Crystal record: Hf2WGa3 (R-3m)

This crystal was built from Hf2WAl3 (R-3m) by replacing Al by Ga.

How was it computed?
The DFT code relaxed the cell in r2SCAN, with the DFT code's soft PAW datasets, plane waves to 500 eV, Gaussian smearing of 0.1 eV. A copy was also relaxed with the hybrid HSE06, PBEsol and the machine-learned potential MACE-MPA-0.

Computing times, on virtual CPUs of a shared AMD EPYC server
Method | k-points | One run
r2SCAN | 9×9×9 | 55 s on 1 CPU
PBEsol | 9×9×9 | 38 s on 1 CPU
r2SCAN+SOC | 9×9×9 | 68 s on 2 CPUs
HSE06 | 7×7×7 | 41 s on 6 CPUs
HISS | 7×7×7 | 44 s on 6 CPUs
MACE-MPA-0 | n/a | under 1 s on 1 CPU
One run is the wall time to compute the 6-atom cell from scratch, at fixed geometry with those k-points, plus any analysis of its bands, orbitals and charges, which differs between methods.

HSE06 tends to make a metal's bands too wide and its moments too large, so a GGA is often nearer to measurement. The density of states is a broadened average over interpolated bands, and can be 20% or more from the value at the Fermi level itself.

What does the calculation predict?
Property | Method and value
Formation energy (eV/atom) | r2SCAN gives −0.370, HSE06 gives −0.374, PBEsol gives −0.361, MACE-MPA-0 gives −0.339
Volume per atom (Å³) | r2SCAN gives 17.02, HSE06 gives 17.15, PBEsol gives 16.77, MACE-MPA-0 gives 16.93
Bulk modulus (GPa) | r2SCAN gives 159, HSE06 gives 158, PBEsol gives 159, MACE-MPA-0 gives 185
Density of states within 0.4 eV of E_F (states/eV per atom) | r2SCAN gives 0.47, HSE06 gives 0.39, PBEsol gives 0.53
Shear modulus (GPa) | r2SCAN gives 94, HSE06 gives 95, PBEsol gives 91, MACE-MPA-0 gives 76
Debye temperature from elasticity (K) | r2SCAN gives 358, HSE06 gives 359, PBEsol gives 350, MACE-MPA-0 gives 324

It has no band gap in r2SCAN, and the states at the Fermi level are mainly Hf d and W d. It has none in HSE06 or HISS either.

What is known of its stability?
At 0 K, PBEsol finds no imaginary vibration at the zone centre.

Where are the atoms?
Trigonal, R-3m (No. 166, hexagonal axes), with a = 5.227 Å, c = 12.946 Å
Ga 9d (0, 1/2, 1/2)
Hf 6c (0, 0, 0.3700)
W 3a (0, 0, 0)